Relaxed structures from a DFT study of C on O's site in HfO2 (P21/c)

They can include metastable forms and reference structures, such as a clean host or a free molecule. Learned potentials proposed many of the starting structures, and made any amorphous part.

A periodic cell (CHf24O47, charge +3, atomic moments summing to 0.7 μB), relaxed in r2SCAN:
72
Lattice="5.9776 -5.1817 -5.2301 5.9776 5.1817 -5.2301 3.3847 0 10.4407" pbc="T T T"
O 8.508 0.903 -7.056
Hf 10.169 -0.229 -6.754
Hf 7.288 -2.786 -6.28
Hf 7.307 2.364 -6.302
O 8.977 -1.732 -6.013
O 10.779 1.274 -5.322
O 6.213 -1.263 -5.074
O 11.225 -1.24 -5.131
O 6.249 3.94 -5.089
O 8.024 1.734 -4.421
O 8.035 -3.511 -4.297
Hf 9.72 -2.363 -4.121
Hf 9.734 2.817 -4.131
Hf 11.861 0.27 -3.77
Hf 6.86 0.222 -3.688
O 8.579 -0.839 -3.406
O 5.467 -3.856 -2.652
O 5.264 1.318 -2.731
O 10.394 1.35 -2.71
O 5.747 -1.317 -2.48
O 10.919 -1.31 -2.529
O 5.763 3.805 -2.513
O 12.768 0.75 -1.923
O 2.448 0.873 -1.81
O 7.622 0.938 -1.778
Hf 4.172 -0.21 -1.535
Hf 9.312 -0.228 -1.535
Hf 14.512 -0.127 -1.425
O 7.491 -4.853 -1.242
Hf 6.338 2.357 -1.103
Hf 6.374 -2.725 -0.998
O 8.19 -1.852 -0.898
O 2.988 -1.668 -0.747
C 7.698 4.324 -0.516
O 4.873 1.264 -0.112
O 9.983 1.274 -0.129
O 5.343 -1.244 0.083
O 10.461 -1.249 0.087
O 12.344 1.655 0.739
O 7.219 1.835 0.764
O 7.052 -3.288 0.911
O 7.75 4.483 0.869
Hf 8.882 -2.393 1.082
Hf 9.021 2.678 1.061
Hf 6.085 0.245 1.486
Hf 11.149 0.174 1.512
Hf 0.895 0.113 1.568
O 7.812 -0.769 1.719
O 12.854 -0.884 1.791
O 2.621 -0.907 1.981
O 9.499 -3.858 2.501
O 4.461 1.349 2.501
O 9.592 1.331 2.486
O 10.044 -1.352 2.732
O 5.049 -1.345 2.676
O 9.842 3.861 2.665
O 6.745 0.86 3.394
Hf 3.656 -0.189 3.666
Hf 8.472 -0.219 3.69
Hf 5.668 -2.869 4.099
Hf 5.615 2.428 4.132
O 7.352 3.46 4.336
O 7.346 -1.768 4.384
O 4.045 1.258 5.123
O 9.125 1.254 5.088
O 9.128 -3.935 5.167
O 4.5 -1.312 5.261
O 6.326 1.723 6.013
Hf 8.049 -2.378 6.335
Hf 8.034 2.777 6.29
Hf 5.131 0.236 6.75
O 6.789 -0.927 7.041
